Relaxed structures: Zn8SeTe7

In Zn8SeTe7, one Zn atom in 16 (site 5 of 6) was replaced by Al or Cu. All runs used one cell of 32 atoms, in which the atoms and the lattice relaxed.

Zn8SeTe7 (Pmm2), relaxed in r2SCAN+D4:
{"group": "Pmm2", "cell": {"a": 4.271, "b": 8.543, "c": 12.04}, "sites": [["Se", "1b", 0, 0.5, 0.1243], ["Te", "1a", 0, 0, 0.126], ["Te", "1a", 0, 0, 0.6247], ["Te", "1b", 0, 0.5, 0.6254], ["Te", "2h", 0.5, 0.2537, 0.3703], ["Te", "2h", 0.5, 0.2539, 0.8798], ["Zn", "1c", 0.5, 0, 0.0007], ["Zn", "1c", 0.5, 0, 0.4956], ["Zn", "1d", 0.5, 0.5, 0.0129], ["Zn", "1d", 0.5, 0.5, 0.4995], ["Zn", "2g", 0, 0.251, 0.7525], ["Zn", "2g", 0, 0.2625, 0.243]]}

Al substituting for Zn (site 5 of 6) in Zn8SeTe7 (Pmm2), 1 in 16, relaxed in r2SCAN:
32
Lattice="8.6423 0 0 0 -8.6106 0 -4.3212 0 -12.1156" pbc="T T T"
Al -2.161 0 -12.104
Zn 2.161 0 -12.047
Te -2.161 -6.396 -10.652
Te 2.161 -6.401 -10.652
Te -2.161 -2.214 -10.652
Te 2.161 -2.21 -10.652
Zn 0.027 -6.468 -9.096
Zn 4.294 -6.468 -9.096
Zn 0.027 -2.142 -9.096
Zn 4.294 -2.142 -9.096
Te -0.016 -4.305 -7.581
Te 4.337 -4.305 -7.581
Te -0.004 0 -7.546
Te 4.325 0 -7.546
Zn 2.161 -4.305 -6.071
Zn 6.482 -4.305 -6.025
Zn 2.161 0 -6.01
Zn 6.482 0 -6
Te 2.161 -6.43 -4.496
Te 6.482 -6.442 -4.469
Te 2.161 -2.18 -4.496
Te 6.482 -2.168 -4.469
Zn 0.013 -6.311 -2.962
Zn 4.309 -6.311 -2.962
Zn 0.013 -2.299 -2.962
Zn 4.309 -2.299 -2.962
Se -0.01 -4.305 -1.514
Se 4.331 -4.305 -1.514
Te -0.008 0 -1.52
Te 4.33 0 -1.52
Zn 2.161 -4.305 -0.284
Zn 6.482 -4.305 -0.218

Al substituting for Zn (site 5 of 6) in Zn8SeTe7 (Pmm2), 1 in 16, relaxed in PBEsol:
32
Lattice="8.5553 0 0 0 -8.5636 0 -4.2777 0 -12.0235" pbc="T T T"
Al -2.139 0 -12.012
Zn 2.139 0 -11.962
Te -2.139 -6.351 -10.565
Te 2.139 -6.367 -10.575
Te -2.139 -2.212 -10.565
Te 2.139 -2.196 -10.575
Zn 0.027 -6.43 -9.023
Zn 4.25 -6.43 -9.023
Zn 0.027 -2.133 -9.023
Zn 4.25 -2.133 -9.023
Te -0.015 -4.282 -7.524
Te 4.293 -4.282 -7.524
Te -0.004 0 -7.494
Te 4.282 0 -7.494
Zn 2.139 -4.282 -6.023
Zn 6.417 -4.282 -5.978
Zn 2.139 0 -5.963
Zn 6.417 0 -5.952
Te 2.139 -6.395 -4.468
Te 2.139 -2.168 -4.468
Te 6.417 -6.407 -4.44
Te 6.417 -2.157 -4.44
Zn 0.014 -6.279 -2.939
Zn 4.264 -6.279 -2.939
Zn 0.014 -2.285 -2.939
Zn 4.264 -2.285 -2.939
Se -0.008 -4.282 -1.5
Se 4.286 -4.282 -1.5
Te -0.016 0 -1.526
Te 4.294 0 -1.526
Zn 2.139 -4.282 -0.256
Zn 6.417 -4.282 -0.197

Al substituting for Zn (site 5 of 6) in Zn8SeTe7 (Pmm2), 1 in 16, relaxed in r2SCAN+D4:
32
Lattice="8.6145 0 0 0 -8.5677 0 -4.3072 0 -12.0533" pbc="T T T"
Al -2.154 0 -12.044
Zn 2.154 0 -11.984
Te -2.154 -6.362 -10.597
Te 2.154 -6.366 -10.597
Te -2.154 -2.206 -10.597
Te 2.154 -2.202 -10.597
Zn 0.026 -6.437 -9.051
Zn 4.281 -6.437 -9.051
Zn 0.026 -2.131 -9.051
Zn 4.281 -2.131 -9.051
Te -0.017 -4.284 -7.54
Te 4.324 -4.284 -7.54
Te -0.003 0 -7.506
Te 4.311 0 -7.506
Zn 2.154 -4.284 -6.041
Zn 6.461 -4.284 -5.994
Zn 2.154 0 -5.979
Zn 6.461 0 -5.97
Te 2.154 -6.398 -4.471
Te 2.154 -2.17 -4.471
Te 6.461 -6.411 -4.444
Te 6.461 -2.157 -4.444
Zn 0.012 -6.28 -2.946
Zn 4.295 -6.28 -2.946
Zn 0.012 -2.287 -2.946
Zn 4.295 -2.287 -2.946
Se -0.012 -4.284 -1.503
Se 4.319 -4.284 -1.503
Te -0.011 0 -1.513
Te 4.318 0 -1.513
Zn 2.154 -4.284 -0.29
Zn 6.461 -4.284 -0.222

Cu substituting for Zn (site 5 of 6) in Zn8SeTe7 (Pmm2), 1 in 16, relaxed in r2SCAN:
32
Lattice="8.5009 0 0 0 -8.535 0 -4.2505 0 -12.1526" pbc="T T T"
Te -2.125 -6.421 -10.728
Te 2.125 -6.369 -10.695
Te 2.125 -2.166 -10.695
Te -2.125 -2.114 -10.728
Zn -0.026 -6.39 -9.158
Zn 4.276 -6.39 -9.158
Zn -0.026 -2.145 -9.158
Zn 4.276 -2.145 -9.158
Te -0.002 -4.267 -7.604
Te 4.253 -4.267 -7.604
Te 0 0 -7.601
Te 4.25 0 -7.601
Zn 2.125 -4.267 -6.069
Zn 6.376 -4.267 -6.064
Zn 2.125 0 -6.021
Zn 6.376 0 -6.025
Te 2.125 -6.371 -4.499
Te 6.376 -6.374 -4.498
Te 2.125 -2.164 -4.499
Te 6.376 -2.161 -4.498
Zn -0.001 -6.313 -2.934
Zn 4.251 -6.313 -2.934
Zn -0.001 -2.222 -2.934
Zn 4.251 -2.222 -2.934
Se 0.004 -4.267 -1.513
Se 4.246 -4.267 -1.513
Te 0.047 0 -1.502
Te 4.203 0 -1.502
Zn 6.376 -4.267 -0.164
Zn 2.125 -4.267 -0.121
Cu 2.125 0 -0.01
Zn 6.376 0 -0.015

Cu substituting for Zn (site 5 of 6) in Zn8SeTe7 (Pmm2), 1 in 16, relaxed in PBEsol:
32
Lattice="8.4358 0 0 0 -8.4666 0 -4.2179 0 -12.0591" pbc="T T T"
Te -2.109 -6.377 -10.65
Te -2.109 -2.089 -10.65
Te 2.109 -6.319 -10.612
Te 2.109 -2.148 -10.612
Zn -0.027 -6.34 -9.09
Zn 4.244 -6.34 -9.09
Zn -0.027 -2.127 -9.09
Zn 4.244 -2.127 -9.09
Te -0.002 -4.233 -7.547
Te 4.22 -4.233 -7.547
Te 0.001 0 -7.543
Te 4.217 0 -7.543
Zn 2.109 -4.233 -6.024
Zn 6.327 -4.233 -6.019
Zn 2.109 0 -5.973
Zn 6.327 0 -5.979
Te 2.109 -6.32 -4.463
Te 6.327 -6.323 -4.464
Te 2.109 -2.147 -4.463
Te 6.327 -2.144 -4.464
Zn -0.002 -6.264 -2.909
Zn 4.22 -6.264 -2.909
Zn -0.002 -2.202 -2.909
Zn 4.22 -2.202 -2.909
Se 0.005 -4.233 -1.498
Se 4.212 -4.233 -1.498
Te 0.054 0 -1.486
Te 4.164 0 -1.486
Zn 6.327 -4.233 -0.162
Zn 2.109 -4.233 -0.116
Cu 2.109 0 -0.011
Zn 6.327 0 -0.022

Cu substituting for Zn (site 5 of 6) in Zn8SeTe7 (Pmm2), 1 in 16, relaxed in r2SCAN+D4:
32
Lattice="8.4645 0 0 0 -8.4983 0 -4.2322 0 -12.1019" pbc="T T T"
Te -2.116 -6.392 -10.684
Te 2.116 -6.341 -10.651
Te 2.116 -2.157 -10.651
Te -2.116 -2.106 -10.684
Zn -0.025 -6.363 -9.12
Zn 4.258 -6.363 -9.12
Zn -0.025 -2.135 -9.12
Zn 4.258 -2.135 -9.12
Te -0.002 -4.249 -7.573
Te 4.234 -4.249 -7.573
Te 0.001 0 -7.569
Te 4.232 0 -7.569
Zn 2.116 -4.249 -6.044
Zn 6.348 -4.249 -6.04
Zn 2.116 0 -5.995
Zn 6.348 0 -5.999
Te 2.116 -6.343 -4.479
Te 6.348 -6.346 -4.479
Te 2.116 -2.155 -4.479
Te 6.348 -2.152 -4.479
Zn -0.001 -6.285 -2.921
Zn 4.233 -6.285 -2.921
Zn -0.001 -2.213 -2.921
Zn 4.233 -2.213 -2.921
Se 0.005 -4.249 -1.505
Se 4.227 -4.249 -1.505
Te 0.047 0 -1.497
Te 4.185 0 -1.497
Zn 6.348 -4.249 -0.164
Zn 2.116 -4.249 -0.121
Cu 2.116 0 -0.01
Zn 6.348 0 -0.017
